Relaxed structures: Cu2CdGeSe4

Superlattices of Cu2CdGeSe4 and Cu2CdGeS4 were built with (001) interfaces. Each has n planes of Se and then n of S, and n was varied. Each stands free: its atoms and lattice relaxed, so the two kinds of layer share one in-plane lattice. The two pure crystals are given unstrained, in the same structure.

Cu2CdGeSe4 (I-42m), relaxed in HSE06 (VASP):
{"group": "I-42m", "cell": {"a": 5.792, "c": 11.153}, "sites": [["Cd", "2a", 0, 0, 0], ["Cu", "4d", 0, 0.5, 0.25], ["Ge", "2b", 0, 0, 0.5], ["Se", "8i", 0.2288, 0.2288, 0.3674]]}

Cu2CdGeSe4 (I-42m), relaxed in PBEsol (GPAW):
{"group": "I-42m", "cell": {"a": 5.736, "c": 11.046}, "sites": [["Cd", "2b", 0, 0, 0.5], ["Cu", "4d", 0, 0.5, 0.25], ["Ge", "2a", 0, 0, 0], ["Se", "8i", 0.2331, 0.2331, 0.8635]]}

Cu2CdGeSe2S2 (Fmm2), 1 + 1 superlattice, relaxed in HSE06 (VASP):
{"group": "Fmm2", "cell": {"a": 7.956, "b": 8.02, "c": 10.855}, "sites": [["Cd", "4a", 0, 0, 0.9907], ["Cu", "8b", 0.25, 0.25, 0.2607], ["Ge", "4a", 0, 0, 0.4943], ["S", "8d", 0.2233, 0, 0.3667], ["Se", "8c", 0, 0.2306, 0.6301]]}

Cu2CdGeSe2S2 (Fmm2), 1 + 1 superlattice, relaxed in PBEsol (GPAW):
{"group": "Fmm2", "cell": {"a": 7.888, "b": 7.918, "c": 10.771}, "sites": [["Cd", "4a", 0, 0, 0.9892], ["Cu", "8b", 0.25, 0.25, 0.2612], ["Ge", "4a", 0, 0, 0.4947], ["S", "8d", 0.2275, 0, 0.3627], ["Se", "8c", 0, 0.2349, 0.6341]]}

Cu2CdGeSe2S2 (Fmm2), 1 + 1 superlattice, relaxed in r2SCAN (VASP):
{"group": "Fmm2", "cell": {"a": 7.952, "b": 7.979, "c": 10.791}, "sites": [["Cd", "4a", 0, 0, 0.0106], ["Cu", "8b", 0.25, 0.25, 0.2385], ["Ge", "4a", 0, 0, 0.5057], ["S", "8d", 0.2245, 0, 0.6362], ["Se", "8c", 0, 0.2321, 0.3671]]}

Cu2CdGeSe2S2 (P-42m), 2 + 2 superlattice, relaxed in PBEsol (GPAW):
{"group": "P-42m", "cell": {"a": 5.588, "c": 10.77}, "sites": [["Cd", "1a", 0, 0, 0], ["Cd", "1b", 0.5, 0.5, 0.5], ["Cu", "4m", 0, 0.5, 0.2689], ["Ge", "1c", 0, 0, 0.5], ["Ge", "1d", 0.5, 0.5, 0], ["S", "4n", 0.2292, 0.2292, 0.6282], ["Se", "4n", 0.2668, 0.2668, 0.143]]}

Cu2CdGeSe2S2 (P-42m), 2 + 2 superlattice, relaxed in r2SCAN (VASP):
{"group": "P-42m", "cell": {"a": 5.632, "c": 10.788}, "sites": [["Cd", "1a", 0, 0, 0], ["Cd", "1b", 0.5, 0.5, 0.5], ["Cu", "4m", 0, 0.5, 0.2694], ["Ge", "1c", 0, 0, 0.5], ["Ge", "1d", 0.5, 0.5, 0], ["S", "4n", 0.226, 0.226, 0.6269], ["Se", "4n", 0.2693, 0.2693, 0.1421]]}

Cu2CdGeS4 (I-42m), relaxed in HSE06 (VASP):
{"group": "I-42m", "cell": {"a": 5.52, "c": 10.552}, "sites": [["Cd", "2a", 0, 0, 0], ["Cu", "4d", 0, 0.5, 0.25], ["Ge", "2b", 0, 0, 0.5], ["S", "8i", 0.2251, 0.2251, 0.3692]]}

Cu2CdGeS4 (I-42m), relaxed in PBEsol (GPAW):
{"group": "I-42m", "cell": {"a": 5.454, "c": 10.467}, "sites": [["Cd", "2a", 0, 0, 0], ["Cu", "4d", 0, 0.5, 0.25], ["Ge", "2b", 0, 0, 0.5], ["S", "8i", 0.2295, 0.2295, 0.3651]]}
